Relaxed structures: LiAu

Shear strain was applied to LiAu between [001] and [110]. The strain is the decrease of the right angle between them, in hundredths of a radian. Only the atoms relaxed in the strained cells.

LiAu (Pm-3m), unstable to distortion according to a learned potential, relaxed in PBEsol (ABINIT):
{"group": "Pm-3m", "cell": {"a": 3.056}, "sites": [["Au", "1a", 0, 0, 0], ["Li", "1b", 0.5, 0.5, 0.5]]}

LiAu (Pm-3m), unstable to distortion according to a learned potential, relaxed in r2SCAN (GPAW):
{"group": "Pm-3m", "cell": {"a": 3.106}, "sites": [["Au", "1a", 0, 0, 0], ["Li", "1b", 0.5, 0.5, 0.5]]}

LiAu (Pm-3m), unstable to distortion according to a learned potential, relaxed in RPBE (SIESTA):
{"group": "Pm-3m", "cell": {"a": 3.179}, "sites": [["Au", "1a", 0, 0, 0], ["Li", "1b", 0.5, 0.5, 0.5]]}

LiAu (Pm-3m), +1.2% shear strain between [001] and [110], relaxed in PBEsol (ABINIT):
{"group": "C2/m", "cell": {"a": 4.323, "b": 4.322, "c": 3.056, "beta": 90.69}, "sites": [["Au", "2a", 0, 0, 0], ["Li", "2d", 0, 0.5, 0.5]]}

LiAu (Pm-3m), +1.2% shear strain between [001] and [110], relaxed in PBE (GPAW):
{"group": "C2/m", "cell": {"a": 4.435, "b": 4.435, "c": 3.136, "beta": 90.69}, "sites": [["Au", "2a", 0, 0, 0], ["Li", "2d", 0, 0.5, 0.5]]}

LiAu (Pm-3m), +1.2% shear strain between [001] and [110], relaxed in RPBE (SIESTA):
{"group": "C2/m", "cell": {"a": 4.496, "b": 4.496, "c": 3.179, "beta": 90.69}, "sites": [["Au", "2a", 0, 0, 0], ["Li", "2d", 0, 0.5, 0.5]]}

LiAu (Pm-3m), +2.4% shear strain between [001] and [110], relaxed in PBEsol (ABINIT):
{"group": "C2/m", "cell": {"a": 4.323, "b": 4.322, "c": 3.057, "beta": 91.38}, "sites": [["Au", "2a", 0, 0, 0], ["Li", "2d", 0, 0.5, 0.5]]}

LiAu (Pm-3m), +2.4% shear strain between [001] and [110], relaxed in PBE (GPAW):
{"group": "C2/m", "cell": {"a": 4.436, "b": 4.435, "c": 3.137, "beta": 91.38}, "sites": [["Au", "2a", 0, 0, 0], ["Li", "2d", 0, 0.5, 0.5]]}

LiAu (Pm-3m), +3.6% shear strain between [001] and [110], relaxed in PBEsol (ABINIT):
{"group": "C2/m", "cell": {"a": 4.323, "b": 4.322, "c": 3.057, "beta": 92.06}, "sites": [["Au", "2a", 0, 0, 0], ["Li", "2d", 0, 0.5, 0.5]]}

LiAu (Pm-3m), +3.6% shear strain between [001] and [110], relaxed in PBE (GPAW):
{"group": "C2/m", "cell": {"a": 4.436, "b": 4.435, "c": 3.137, "beta": 92.06}, "sites": [["Au", "2a", 0, 0, 0], ["Li", "2d", 0, 0.5, 0.5]]}

LiAu (Pm-3m), +3.6% shear strain between [001] and [110], relaxed in r2SCAN (GPAW):
{"group": "C2/m", "cell": {"a": 4.393, "b": 4.393, "c": 3.107, "beta": 92.06}, "sites": [["Au", "2a", 0, 0, 0], ["Li", "2d", 0, 0.5, 0.5]]}

LiAu (Pm-3m), +3.6% shear strain between [001] and [110], relaxed in RPBE (SIESTA):
{"group": "C2/m", "cell": {"a": 4.497, "b": 4.496, "c": 3.18, "beta": 92.06}, "sites": [["Au", "2a", 0, 0, 0], ["Li", "2d", 0, 0.5, 0.5]]}
